Relaxed structures from a DFT study of Bi on W's site in WS2 (P63/mmc)

They can include metastable forms and reference structures, such as a clean host or a free molecule. Learned potentials proposed many of the starting structures, and made any amorphous part.

A periodic cell (BiS36W17, charge +1), relaxed in r2SCAN+rVV10:
54
Lattice="9.5115 0 0 4.7557 8.2372 0 0 0 12.4942" pbc="T T T"
S 1.766 0.765 1.491
S 7.744 0.804 1.511
S 4.742 0.907 1.529
S 9.481 3.89 1.495
S 7.973 6.43 1.518
S 11.068 6.406 1.513
S 3.184 3.671 1.571
S 6.356 3.657 1.575
S 4.758 6.439 1.575
W 3.231 1.832 3.121
W 6.238 1.8 3.124
Bi 9.58 1.875 3.116
W 4.778 4.599 3.119
W 11.121 4.643 3.119
W 7.92 4.683 3.119
W 12.582 7.244 3.114
W 6.445 7.255 3.119
W 9.518 7.323 3.119
S 1.766 0.764 4.746
S 7.746 0.803 4.726
S 4.741 0.903 4.713
S 3.182 3.674 4.668
S 6.358 3.658 4.665
S 9.482 3.886 4.742
S 4.758 6.44 4.662
S 7.973 6.428 4.72
S 11.072 6.405 4.723
S 3.17 1.828 7.812
S 6.338 1.827 7.811
S 9.51 1.827 7.808
S 4.755 4.573 7.81
S 7.925 4.573 7.811
S 11.094 4.572 7.81
S 6.339 7.319 7.812
S 9.509 7.321 7.813
S 12.68 7.321 7.81
W 1.588 0.918 9.369
W 4.759 0.92 9.37
W 7.929 0.918 9.368
W 3.173 3.664 9.368
W 6.344 3.664 9.369
W 9.514 3.664 9.368
W 4.758 6.41 9.367
W 7.928 6.409 9.368
W 11.1 6.41 9.367
S 3.166 1.83 10.928
S 6.34 1.829 10.928
S 9.508 1.83 10.928
S 4.753 4.577 10.926
S 7.923 4.576 10.924
S 11.094 4.576 10.924
S 6.338 7.321 10.925
S 9.509 7.32 10.924
S 12.678 7.322 10.925

A periodic cell (BiS36W17, charge -1), relaxed in r2SCAN+rVV10:
54
Lattice="9.5115 0 0 4.7557 8.2372 0 0 0 12.4942" pbc="T T T"
S 1.793 0.743 1.483
S 7.728 0.783 1.522
S 4.747 0.888 1.524
S 9.484 3.915 1.479
S 7.959 6.41 1.539
S 11.077 6.396 1.53
S 3.156 3.642 1.575
S 6.35 3.649 1.586
S 4.758 6.397 1.587
W 3.236 1.786 3.123
W 6.249 1.784 3.124
Bi 9.582 1.869 3.125
W 4.739 4.549 3.124
W 11.1 4.632 3.124
W 7.918 4.654 3.125
W 6.417 7.249 3.122
W 12.608 7.246 3.123
W 9.509 7.308 3.123
S 7.728 0.782 4.725
S 4.747 0.887 4.722
S 3.156 3.641 4.672
S 6.349 3.647 4.661
S 4.76 6.397 4.66
S 7.958 6.412 4.707
S 11.078 6.396 4.716
S 1.796 0.741 4.762
S 9.485 3.912 4.772
S 3.168 1.814 7.812
S 6.337 1.812 7.811
S 9.508 1.814 7.811
S 4.752 4.56 7.811
S 7.922 4.56 7.812
S 11.093 4.56 7.811
S 6.337 7.304 7.813
S 9.508 7.307 7.811
S 12.677 7.306 7.81
W 1.588 0.903 9.371
W 4.758 0.905 9.371
W 7.927 0.903 9.371
W 3.172 3.649 9.371
W 6.342 3.649 9.371
W 9.513 3.651 9.37
W 4.757 6.395 9.371
W 7.928 6.395 9.371
W 11.099 6.395 9.37
S 3.167 1.813 10.931
S 6.337 1.812 10.932
S 9.507 1.815 10.93
S 4.752 4.56 10.931
S 7.921 4.56 10.928
S 11.094 4.561 10.929
S 6.337 7.305 10.93
S 9.509 7.305 10.931
S 12.677 7.306 10.931

A periodic cell (BiS36W17, charge -1, atomic moments summing to 1.5 μB), relaxed in r2SCAN+rVV10:
54
Lattice="9.5115 0 0 4.7557 8.2372 0 0 0 12.4942" pbc="T T T"
S 1.779 0.775 1.461
S 7.742 0.808 1.484
S 4.752 0.904 1.522
S 9.488 3.901 1.466
S 7.955 6.426 1.542
S 11.08 6.416 1.522
S 3.168 3.663 1.568
S 6.354 3.664 1.577
S 4.761 6.421 1.579
W 3.239 1.818 3.119
W 6.246 1.803 3.119
Bi 9.574 1.869 3.118
W 4.758 4.578 3.119
W 11.116 4.645 3.12
W 7.926 4.661 3.119
W 6.416 7.279 3.12
W 9.519 7.328 3.12
W 12.606 7.255 3.12
S 4.753 0.902 4.717
S 3.168 3.663 4.671
S 6.354 3.663 4.661
S 4.762 6.42 4.661
S 7.955 6.425 4.697
S 11.08 6.415 4.717
S 1.78 0.773 4.777
S 7.742 0.807 4.755
S 9.488 3.899 4.773
S 3.17 1.83 7.809
S 6.339 1.829 7.808
S 9.51 1.829 7.805
S 4.754 4.576 7.805
S 7.923 4.575 7.809
S 11.096 4.575 7.808
S 6.338 7.319 7.809
S 9.509 7.322 7.808
S 12.681 7.321 7.807
W 1.587 0.918 9.368
W 4.758 0.919 9.369
W 7.929 0.918 9.368
W 3.174 3.665 9.368
W 6.342 3.664 9.367
W 9.514 3.664 9.368
W 4.757 6.408 9.368
W 7.928 6.409 9.368
W 11.1 6.41 9.367
S 3.169 1.83 10.928
S 6.34 1.829 10.929
S 9.51 1.829 10.93
S 4.755 4.575 10.931
S 7.922 4.575 10.926
S 11.096 4.575 10.926
S 6.338 7.319 10.927
S 9.51 7.32 10.928
S 12.68 7.321 10.928

A periodic cell (BiS36W17, charge -3), relaxed in r2SCAN+rVV10:
54
Lattice="9.5115 0 0 4.7557 8.2372 0 0 0 12.4942" pbc="T T T"
S 1.784 0.795 1.435
S 7.722 0.796 1.414
S 9.509 3.897 1.438
S 4.766 0.902 1.507
S 7.94 6.418 1.548
S 11.091 6.429 1.518
S 3.152 3.65 1.564
S 6.347 3.665 1.566
S 4.762 6.406 1.571
W 3.251 1.792 3.112
W 6.257 1.808 3.109
Bi 9.502 1.822 3.108
W 4.742 4.564 3.111
W 7.925 4.636 3.11
W 11.1 4.659 3.11
W 6.389 7.286 3.114
W 9.521 7.331 3.112
W 12.627 7.261 3.114
S 4.769 0.901 4.716
S 3.151 3.651 4.658
S 6.349 3.664 4.652
S 4.762 6.403 4.657
S 7.941 6.417 4.676
S 11.091 6.424 4.708
S 1.785 0.795 4.788
S 7.723 0.794 4.808
S 9.509 3.892 4.782
S 3.172 1.83 7.791
S 6.341 1.828 7.789
S 9.512 1.832 7.788
S 4.757 4.577 7.784
S 7.924 4.575 7.792
S 11.098 4.576 7.79
S 6.337 7.318 7.793
S 9.511 7.323 7.788
S 12.683 7.324 7.787
W 1.589 0.918 9.352
W 4.761 0.917 9.355
W 7.931 0.919 9.354
W 3.178 3.665 9.354
W 6.34 3.661 9.352
W 9.515 3.664 9.355
W 4.756 6.407 9.355
W 7.929 6.41 9.354
W 11.101 6.411 9.352
S 3.171 1.83 10.918
S 6.343 1.828 10.921
S 9.513 1.829 10.92
S 4.758 4.574 10.924
S 7.921 4.573 10.914
S 11.099 4.577 10.915
S 6.339 7.32 10.915
S 9.513 7.32 10.919
S 12.681 7.322 10.918

A periodic cell (BiS36W17, charge -2, atomic moments summing to 0.7 μB), relaxed in r2SCAN+rVV10:
54
Lattice="9.5115 0 0 4.7557 8.2372 0 0 0 12.4942" pbc="T T T"
S 1.775 0.765 1.468
S 7.723 0.779 1.472
S 4.752 0.889 1.526
S 9.491 3.89 1.457
S 11.076 6.4 1.533
S 3.147 3.637 1.576
S 6.339 3.648 1.58
S 4.753 6.395 1.585
S 7.941 6.401 1.552
W 3.234 1.782 3.124
W 6.253 1.792 3.124
Bi 9.526 1.848 3.13
W 4.734 4.551 3.124
W 7.913 4.63 3.124
W 11.091 4.632 3.125
W 12.609 7.247 3.125
W 6.4 7.262 3.124
W 9.509 7.31 3.124
S 4.753 0.887 4.721
S 3.147 3.637 4.673
S 6.339 3.648 4.667
S 4.754 6.394 4.666
S 7.942 6.401 4.696
S 11.076 6.398 4.716
S 1.781 0.761 4.784
S 7.72 0.776 4.78
S 9.491 3.891 4.796
S 3.17 1.815 7.809
S 6.339 1.813 7.808
S 9.51 1.814 7.806
S 4.754 4.561 7.805
S 7.923 4.56 7.81
S 11.096 4.56 7.808
S 6.337 7.303 7.81
S 9.51 7.307 7.808
S 12.68 7.306 7.807
W 1.588 0.902 9.37
W 4.758 0.903 9.371
W 7.929 0.902 9.37
W 3.174 3.648 9.37
W 6.341 3.647 9.37
W 9.513 3.649 9.37
W 4.756 6.392 9.371
W 7.928 6.394 9.37
W 11.1 6.394 9.37
S 3.169 1.813 10.933
S 6.34 1.813 10.934
S 9.51 1.814 10.934
S 4.754 4.559 10.936
S 7.921 4.559 10.93
S 11.097 4.56 10.931
S 6.338 7.304 10.931
S 9.511 7.304 10.933
S 12.68 7.305 10.932

A periodic cell (BiS36W17, atomic moments summing to 0.8 μB), relaxed in r2SCAN+rVV10:
54
Lattice="9.5115 0 0 4.7557 8.2372 0 0 0 12.4942" pbc="T T T"
S 1.764 0.765 1.49
S 7.749 0.81 1.527
S 4.74 0.903 1.522
S 9.473 3.898 1.489
S 7.958 6.426 1.529
S 11.068 6.407 1.52
S 3.163 3.662 1.569
S 6.348 3.66 1.579
S 4.753 6.424 1.582
W 3.231 1.816 3.12
W 6.238 1.795 3.121
Bi 9.59 1.888 3.129
W 4.753 4.579 3.12
W 11.109 4.643 3.121
W 7.915 4.676 3.12
W 6.426 7.264 3.119
W 9.51 7.324 3.12
W 12.587 7.252 3.119
S 7.745 0.807 4.718
S 4.741 0.901 4.718
S 3.164 3.662 4.672
S 6.348 3.66 4.661
S 4.754 6.423 4.658
S 7.959 6.426 4.71
S 11.069 6.407 4.719
S 1.77 0.761 4.754
S 9.474 3.902 4.757
S 3.17 1.828 7.809
S 6.339 1.827 7.808
S 9.51 1.827 7.806
S 4.754 4.573 7.807
S 7.923 4.573 7.809
S 11.096 4.573 7.808
S 6.339 7.318 7.81
S 9.51 7.321 7.809
S 12.68 7.319 7.807
W 1.588 0.917 9.368
W 4.758 0.918 9.368
W 7.928 0.917 9.367
W 3.174 3.663 9.367
W 6.343 3.662 9.368
W 9.514 3.663 9.366
W 4.758 6.408 9.367
W 7.929 6.408 9.367
W 11.1 6.408 9.367
S 3.168 1.829 10.927
S 6.339 1.827 10.928
S 9.509 1.828 10.929
S 4.754 4.574 10.928
S 7.923 4.574 10.925
S 11.095 4.574 10.925
S 6.338 7.319 10.926
S 9.511 7.319 10.926
S 12.679 7.32 10.927

A periodic cell (BiS36W17, atomic moments summing to 2.4 μB), relaxed in r2SCAN+rVV10:
54
Lattice="9.5115 0 0 4.7557 8.2372 0 0 0 12.4942" pbc="T T T"
S 1.784 0.798 1.477
S 7.732 0.803 1.472
S 4.765 0.896 1.512
S 9.508 3.897 1.478
S 7.954 6.428 1.521
S 11.081 6.432 1.515
S 3.154 3.654 1.58
S 6.354 3.664 1.576
S 4.762 6.415 1.575
W 3.266 1.788 3.121
W 6.246 1.8 3.12
Bi 9.515 1.835 3.12
W 4.753 4.574 3.12
W 7.91 4.674 3.12
W 11.105 4.682 3.119
W 6.413 7.259 3.12
W 9.52 7.332 3.12
W 12.611 7.255 3.12
S 4.766 0.894 4.728
S 3.153 3.655 4.659
S 6.355 3.664 4.663
S 4.762 6.415 4.665
S 7.954 6.426 4.719
S 11.082 6.43 4.724
S 1.785 0.796 4.763
S 7.732 0.802 4.768
S 9.509 3.896 4.761
S 3.171 1.83 7.81
S 6.34 1.83 7.809
S 9.511 1.83 7.806
S 4.755 4.575 7.806
S 7.924 4.575 7.809
S 11.097 4.575 7.808
S 6.339 7.321 7.81
S 9.51 7.323 7.81
S 12.682 7.322 7.809
W 1.589 0.919 9.368
W 4.76 0.919 9.368
W 7.931 0.92 9.367
W 3.175 3.665 9.367
W 6.343 3.665 9.367
W 9.515 3.664 9.367
W 4.759 6.408 9.367
W 7.929 6.41 9.367
W 11.101 6.41 9.367
S 3.17 1.831 10.927
S 6.341 1.831 10.927
S 9.511 1.83 10.929
S 4.755 4.575 10.929
S 7.924 4.575 10.925
S 11.097 4.576 10.925
S 6.339 7.321 10.926
S 9.511 7.32 10.925
S 12.682 7.321 10.925

A periodic cell (BiS76W37, charge +1), relaxed in r2SCAN+rVV10:
114
Lattice="-11.0967 -8.2372 0 -12.6819 5.4914 0 -6.341 0 -12.4942" pbc="T T T"
S -17.454 -4.265 -10.985
S -28.314 -1.999 -10.983
S -9.607 -1.91 -10.955
S -8.144 0.757 -10.967
S -11.169 0.874 -10.956
S -15.753 3.587 -10.96
S -23.729 -4.579 -10.937
S -20.572 -4.593 -10.909
S -14.282 -4.585 -10.922
S -25.29 -1.865 -10.946
S -12.71 -1.851 -10.941
S -22.167 -1.827 -10.938
S -19.045 -1.701 -10.95
S -15.836 -1.731 -10.945
S -23.804 0.885 -10.937
S -14.252 0.919 -10.944
S -20.62 0.955 -10.94
S -17.444 0.962 -10.944
S -19.025 3.71 -10.893
W -14.152 -6.431 -9.372
Bi -17.389 -6.335 -9.374
W -25.311 -3.694 -9.372
W -22.15 -3.66 -9.371
W -12.704 -3.679 -9.372
W -19.031 -3.489 -9.371
W -15.825 -3.528 -9.372
W -11.143 -0.95 -9.372
W -8.084 -1.003 -9.371
W -23.752 -0.938 -9.371
W -20.619 -0.855 -9.371
W -14.258 -0.884 -9.372
W -17.439 -0.839 -9.372
W -22.236 1.799 -9.371
W -15.825 1.814 -9.372
W -12.681 1.825 -9.372
W -9.639 1.777 -9.371
W -19.027 1.864 -9.372
W -17.275 4.492 -9.372
S -19.024 3.71 -7.851
S -15.633 -7.491 -7.762
S -20.572 -4.594 -7.833
S -14.282 -4.586 -7.822
S -11.123 -4.606 -7.806
S -17.454 -4.267 -7.759
S -25.291 -1.866 -7.798
S -12.71 -1.852 -7.802
S -9.607 -1.91 -7.788
S -22.167 -1.827 -7.805
S -19.045 -1.701 -7.793
S -15.836 -1.731 -7.799
S -8.142 0.759 -7.777
S -14.251 0.919 -7.799
S -11.17 0.873 -7.788
S -20.62 0.955 -7.803
S -17.444 0.962 -7.8
S -15.753 3.587 -7.784
S -12.633 3.658 -7.806
S -17.436 -6.406 -4.694
S -14.261 -6.406 -4.683
S -11.095 -6.406 -4.675
S -22.192 -3.659 -4.682
S -19.024 -3.657 -4.685
S -15.848 -3.658 -4.685
S -12.679 -3.661 -4.68
S -9.513 -3.663 -4.679
S -20.61 -0.914 -4.68
S -17.437 -0.915 -4.684
S -14.265 -0.914 -4.683
S -11.097 -0.915 -4.682
S -7.927 -0.919 -4.687
S -4.753 -0.919 -4.686
S -19.023 1.831 -4.684
S -15.851 1.83 -4.683
S -12.682 1.832 -4.682
S -9.513 1.831 -4.687
S -14.265 4.578 -4.68
W -12.681 -7.322 -3.118
W -20.607 -4.576 -3.126
W -17.436 -4.575 -3.13
W -14.266 -4.576 -3.123
W -11.097 -4.576 -3.117
W -7.926 -4.576 -3.122
W -22.192 -1.831 -3.117
W -19.023 -1.83 -3.124
W -15.852 -1.83 -3.124
W -12.682 -1.829 -3.122
W -9.511 -1.83 -3.124
W -6.341 -1.831 -3.126
W -17.438 0.915 -3.125
W -14.267 0.916 -3.123
W -11.097 0.916 -3.124
W -7.925 0.914 -3.132
W -4.755 0.915 -3.13
W -15.852 3.66 -3.124
W -12.681 3.661 -3.123
S -14.271 -6.406 -1.564
S -11.096 -6.407 -1.554
S -22.19 -3.665 -1.562
S -19.02 -3.662 -1.567
S -15.852 -3.661 -1.566
S -12.684 -3.658 -1.561
S -9.508 -3.658 -1.562
S -6.34 -3.659 -1.564
S -20.604 -0.914 -1.561
S -17.436 -0.915 -1.565
S -14.268 -0.914 -1.564
S -11.096 -0.914 -1.563
S -7.924 -0.913 -1.568
S -4.756 -0.914 -1.568
S -15.853 1.83 -1.565
S -12.681 1.831 -1.563
S -9.508 1.829 -1.569
S -6.34 1.831 -1.573
S -14.267 4.573 -1.562

A periodic cell (BiS76W37, charge -1), relaxed in r2SCAN+rVV10:
114
Lattice="-11.0967 -8.2372 0 -12.6819 5.4914 0 -6.341 0 -12.4942" pbc="T T T"
S -17.448 -4.292 -10.983
S -28.291 -1.978 -10.983
S -8.158 0.78 -10.966
S -23.736 -4.592 -10.939
S -20.579 -4.589 -10.908
S -14.289 -4.593 -10.911
S -25.268 -1.868 -10.945
S -12.717 -1.86 -10.939
S -9.597 -1.895 -10.946
S -22.158 -1.835 -10.937
S -19.041 -1.721 -10.945
S -15.845 -1.739 -10.945
S -23.801 0.885 -10.937
S -14.267 0.913 -10.947
S -11.185 0.873 -10.946
S -20.624 0.951 -10.937
S -17.446 0.959 -10.939
S -15.77 3.603 -10.946
S -19.027 3.692 -10.908
W -14.139 -6.456 -9.371
Bi -17.404 -6.388 -9.37
W -25.303 -3.692 -9.371
W -22.162 -3.668 -9.371
W -12.703 -3.686 -9.371
W -19.042 -3.516 -9.371
W -15.833 -3.532 -9.371
W -11.155 -0.952 -9.371
W -8.041 -0.996 -9.371
W -23.735 -0.941 -9.371
W -20.612 -0.862 -9.371
W -14.269 -0.89 -9.371
W -17.442 -0.847 -9.371
W -22.238 1.805 -9.371
W -15.827 1.815 -9.371
W -12.706 1.815 -9.371
W -9.634 1.775 -9.371
W -19.034 1.862 -9.371
W -17.327 4.491 -9.371
S -15.609 -7.47 -7.759
S -20.58 -4.589 -7.834
S -14.288 -4.593 -7.83
S -11.119 -4.606 -7.805
S -17.448 -4.292 -7.758
S -25.268 -1.868 -7.797
S -12.717 -1.86 -7.803
S -9.597 -1.896 -7.796
S -22.158 -1.835 -7.805
S -19.041 -1.72 -7.797
S -15.845 -1.739 -7.796
S -8.158 0.78 -7.775
S -14.267 0.913 -7.795
S -11.185 0.873 -7.795
S -20.624 0.951 -7.805
S -17.446 0.96 -7.803
S -15.77 3.603 -7.796
S -12.639 3.645 -7.803
S -19.026 3.692 -7.834
S -17.436 -6.406 -4.697
S -14.26 -6.406 -4.685
S -11.094 -6.406 -4.675
S -22.193 -3.657 -4.682
S -19.025 -3.657 -4.689
S -15.848 -3.658 -4.688
S -12.679 -3.662 -4.682
S -9.513 -3.663 -4.68
S -20.61 -0.914 -4.681
S -17.437 -0.914 -4.686
S -14.265 -0.914 -4.684
S -11.096 -0.915 -4.685
S -7.927 -0.919 -4.689
S -4.753 -0.918 -4.688
S -19.024 1.83 -4.686
S -15.851 1.831 -4.684
S -12.682 1.833 -4.683
S -9.515 1.832 -4.689
S -14.265 4.579 -4.682
W -12.681 -7.321 -3.116
W -20.607 -4.575 -3.125
W -17.436 -4.574 -3.132
W -14.266 -4.575 -3.123
W -11.096 -4.575 -3.115
W -7.925 -4.575 -3.121
W -22.191 -1.83 -3.115
W -19.022 -1.829 -3.124
W -15.851 -1.83 -3.125
W -12.681 -1.83 -3.122
W -9.511 -1.83 -3.123
W -6.34 -1.83 -3.126
W -17.437 0.916 -3.124
W -14.266 0.916 -3.123
W -11.096 0.916 -3.124
W -7.926 0.916 -3.133
W -4.754 0.916 -3.131
W -15.851 3.661 -3.123
W -12.681 3.662 -3.121
S -14.272 -6.406 -1.562
S -11.096 -6.406 -1.55
S -22.19 -3.664 -1.559
S -19.02 -3.662 -1.565
S -15.854 -3.661 -1.565
S -12.685 -3.658 -1.558
S -9.508 -3.657 -1.558
S -6.339 -3.659 -1.562
S -20.603 -0.914 -1.558
S -17.436 -0.915 -1.564
S -14.267 -0.914 -1.562
S -11.095 -0.914 -1.562
S -7.924 -0.911 -1.567
S -4.756 -0.912 -1.565
S -15.853 1.83 -1.563
S -12.681 1.831 -1.561
S -9.508 1.83 -1.567
S -6.341 1.832 -1.573
S -14.268 4.574 -1.559

A periodic cell (BiS76W37, charge -3), relaxed in r2SCAN+rVV10:
114
Lattice="-11.0967 -8.2372 0 -12.6819 5.4914 0 -6.341 0 -12.4942" pbc="T T T"
S -17.441 -4.307 -11.034
S -28.304 -1.964 -11.034
S -8.165 0.774 -11.041
S -23.748 -4.591 -10.935
S -20.588 -4.587 -10.908
S -14.29 -4.593 -10.908
S -25.295 -1.863 -10.941
S -12.713 -1.853 -10.936
S -9.578 -1.88 -10.941
S -22.168 -1.836 -10.931
S -19.036 -1.754 -10.941
S -15.85 -1.762 -10.942
S -23.8 0.892 -10.931
S -20.623 0.94 -10.932
S -17.446 0.947 -10.934
S -14.27 0.915 -10.939
S -11.163 0.881 -10.942
S -15.795 3.621 -10.943
S -19.028 3.684 -10.906
Bi -17.451 -6.411 -9.37
W -14.163 -6.444 -9.368
W -25.321 -3.687 -9.368
W -22.171 -3.671 -9.369
W -12.702 -3.679 -9.368
W -19.048 -3.554 -9.369
W -15.831 -3.554 -9.369
W -8.017 -0.994 -9.369
W -23.751 -0.939 -9.368
W -20.607 -0.877 -9.368
W -17.44 -0.867 -9.369
W -14.275 -0.895 -9.369
W -11.143 -0.946 -9.369
W -22.233 1.814 -9.369
W -15.836 1.825 -9.369
W -12.699 1.814 -9.369
W -9.619 1.795 -9.369
W -19.032 1.854 -9.369
W -17.356 4.503 -9.369
S -20.589 -4.587 -7.829
S -14.29 -4.592 -7.829
S -11.118 -4.6 -7.805
S -25.295 -1.863 -7.796
S -12.713 -1.852 -7.801
S -9.578 -1.879 -7.797
S -22.168 -1.835 -7.806
S -19.035 -1.755 -7.797
S -15.85 -1.762 -7.795
S -20.622 0.94 -7.805
S -17.446 0.947 -7.804
S -14.27 0.915 -7.799
S -11.163 0.882 -7.796
S -15.795 3.621 -7.795
S -12.651 3.647 -7.802
S -19.027 3.684 -7.832
S -15.623 -7.455 -7.704
S -17.441 -4.307 -7.704
S -8.165 0.775 -7.696
S -17.436 -6.406 -4.693
S -14.264 -6.406 -4.685
S -11.096 -6.406 -4.679
S -22.193 -3.659 -4.684
S -19.027 -3.66 -4.686
S -15.85 -3.66 -4.687
S -12.68 -3.661 -4.685
S -9.513 -3.663 -4.683
S -20.609 -0.916 -4.683
S -17.438 -0.915 -4.685
S -14.266 -0.914 -4.684
S -11.095 -0.917 -4.687
S -7.924 -0.919 -4.687
S -4.754 -0.916 -4.687
S -19.023 1.831 -4.685
S -15.852 1.831 -4.684
S -12.682 1.832 -4.686
S -9.511 1.834 -4.688
S -14.267 4.579 -4.684
W -12.682 -7.321 -3.117
W -20.61 -4.575 -3.12
W -17.437 -4.574 -3.128
W -14.267 -4.575 -3.123
W -11.096 -4.575 -3.117
W -7.925 -4.576 -3.123
W -22.193 -1.83 -3.117
W -19.023 -1.83 -3.122
W -15.852 -1.832 -3.124
W -12.68 -1.83 -3.122
W -9.51 -1.831 -3.123
W -6.338 -1.83 -3.121
W -17.438 0.917 -3.122
W -14.266 0.917 -3.122
W -11.096 0.915 -3.126
W -7.925 0.915 -3.129
W -4.755 0.916 -3.127
W -15.852 3.662 -3.122
W -12.682 3.661 -3.123
S -14.27 -6.405 -1.56
S -11.096 -6.406 -1.552
S -22.194 -3.663 -1.557
S -19.021 -3.661 -1.56
S -15.853 -3.661 -1.56
S -12.684 -3.66 -1.559
S -9.508 -3.659 -1.559
S -6.341 -3.66 -1.558
S -20.606 -0.914 -1.558
S -17.436 -0.915 -1.561
S -14.267 -0.914 -1.562
S -11.095 -0.914 -1.56
S -7.924 -0.913 -1.563
S -4.754 -0.913 -1.559
S -15.851 1.831 -1.56
S -12.679 1.83 -1.559
S -9.509 1.828 -1.564
S -6.341 1.832 -1.566
S -14.266 4.575 -1.558

A periodic cell (BiS76W37, charge -2, atomic moments summing to 0.7 μB), relaxed in r2SCAN+rVV10:
114
Lattice="-11.0967 -8.2372 0 -12.6819 5.4914 0 -6.341 0 -12.4942" pbc="T T T"
S -17.45 -4.298 -11.01
S -28.304 -1.972 -11.009
S -8.163 0.776 -11
S -23.748 -4.591 -10.937
S -20.591 -4.59 -10.909
S -14.294 -4.595 -10.91
S -25.288 -1.865 -10.943
S -12.719 -1.856 -10.938
S -9.592 -1.887 -10.943
S -22.17 -1.836 -10.934
S -15.852 -1.753 -10.944
S -19.044 -1.74 -10.944
S -23.806 0.889 -10.934
S -20.629 0.943 -10.935
S -14.274 0.914 -10.943
S -11.178 0.878 -10.944
S -17.452 0.95 -10.937
S -15.789 3.611 -10.945
S -19.032 3.686 -10.908
W -14.159 -6.452 -9.37
Bi -17.429 -6.394 -9.367
W -25.318 -3.689 -9.371
W -22.172 -3.671 -9.371
W -12.708 -3.683 -9.37
W -19.051 -3.536 -9.37
W -15.837 -3.544 -9.37
W -8.033 -0.998 -9.37
W -23.749 -0.94 -9.371
W -20.614 -0.871 -9.371
W -17.446 -0.861 -9.371
W -14.277 -0.892 -9.371
W -11.153 -0.949 -9.371
W -22.241 1.809 -9.371
W -15.837 1.819 -9.371
W -12.708 1.815 -9.371
W -9.629 1.784 -9.37
W -19.038 1.857 -9.371
W -17.347 4.498 -9.371
S -20.591 -4.589 -7.832
S -14.293 -4.594 -7.83
S -11.123 -4.603 -7.807
S -25.287 -1.865 -7.798
S -12.719 -1.855 -7.804
S -9.592 -1.888 -7.798
S -22.169 -1.836 -7.807
S -15.851 -1.751 -7.797
S -19.044 -1.74 -7.797
S -20.628 0.944 -7.807
S -14.274 0.914 -7.799
S -11.178 0.878 -7.797
S -17.452 0.951 -7.806
S -15.789 3.611 -7.797
S -12.652 3.646 -7.804
S -19.031 3.686 -7.834
S -15.62 -7.465 -7.73
S -17.449 -4.296 -7.728
S -8.164 0.775 -7.738
S -17.436 -6.406 -4.694
S -14.262 -6.406 -4.685
S -11.095 -6.406 -4.678
S -22.193 -3.658 -4.684
S -19.026 -3.659 -4.687
S -15.849 -3.659 -4.687
S -12.68 -3.661 -4.683
S -9.513 -3.662 -4.682
S -20.61 -0.915 -4.683
S -17.438 -0.915 -4.686
S -14.265 -0.914 -4.684
S -11.096 -0.916 -4.686
S -7.926 -0.918 -4.688
S -4.754 -0.917 -4.687
S -19.023 1.831 -4.686
S -15.852 1.831 -4.685
S -12.682 1.832 -4.685
S -9.513 1.833 -4.689
S -14.267 4.579 -4.683
W -12.682 -7.321 -3.118
W -20.608 -4.575 -3.123
W -17.437 -4.574 -3.13
W -14.267 -4.575 -3.123
W -11.096 -4.575 -3.117
W -7.925 -4.575 -3.123
W -22.192 -1.83 -3.117
W -19.023 -1.83 -3.123
W -15.852 -1.83 -3.125
W -12.681 -1.83 -3.122
W -9.511 -1.83 -3.124
W -6.34 -1.83 -3.124
W -17.437 0.916 -3.124
W -14.266 0.917 -3.123
W -11.096 0.916 -3.125
W -7.926 0.915 -3.131
W -4.755 0.916 -3.129
W -15.852 3.662 -3.123
W -12.681 3.662 -3.123
S -14.27 -6.405 -1.561
S -11.096 -6.406 -1.552
S -22.192 -3.663 -1.559
S -19.021 -3.661 -1.563
S -15.853 -3.661 -1.563
S -12.684 -3.659 -1.559
S -9.508 -3.658 -1.559
S -6.34 -3.66 -1.561
S -20.604 -0.913 -1.559
S -17.436 -0.915 -1.563
S -14.267 -0.914 -1.562
S -11.095 -0.914 -1.561
S -7.925 -0.912 -1.565
S -4.755 -0.913 -1.563
S -15.852 1.831 -1.562
S -12.681 1.831 -1.561
S -9.509 1.829 -1.566
S -6.341 1.832 -1.569
S -14.267 4.574 -1.559
